Relaxed structures: InAl2As3

In InAl2As3, every As atom was replaced by P or Sb. Each began in the structure of InAl2As3, and the atoms and the lattice relaxed within its symmetry.

InAl2As3 (I-4m2), relaxed in r2SCAN (VASP):
{"group": "I-4m2", "cell": {"a": 4.111, "c": 17.462}, "sites": [["Al", "4e", 0, 0, 0.3294], ["As", "2d", 0, 0.5, 0.75], ["As", "4f", 0, 0.5, 0.0926], ["In", "2a", 0, 0, 0]]}

InAl2As3 (I-4m2), relaxed in LDA (Quantum ESPRESSO):
{"group": "I-4m2", "cell": {"a": 4.077, "c": 17.262}, "sites": [["Al", "4e", 0, 0, 0.3297], ["As", "2d", 0, 0.5, 0.75], ["As", "4f", 0, 0.5, 0.092], ["In", "2a", 0, 0, 0]]}

InAl2Sb3 (I-4m2), relaxed in r2SCAN (VASP):
{"group": "I-4m2", "cell": {"a": 4.458, "c": 18.911}, "sites": [["Al", "4e", 0, 0, 0.3303], ["In", "2a", 0, 0, 0], ["Sb", "2d", 0, 0.5, 0.75], ["Sb", "4f", 0, 0.5, 0.0905]]}

InAl2P3 (I-4m2), held on the lattice of InAl2As3, relaxed in r2SCAN (VASP):
{"group": "I-4m2", "cell": {"a": 4.111, "c": 17.462}, "sites": [["Al", "4e", 0, 0, 0.3293], ["In", "2a", 0, 0, 0], ["P", "2d", 0, 0.5, 0.75], ["P", "4f", 0, 0.5, 0.0927]]}
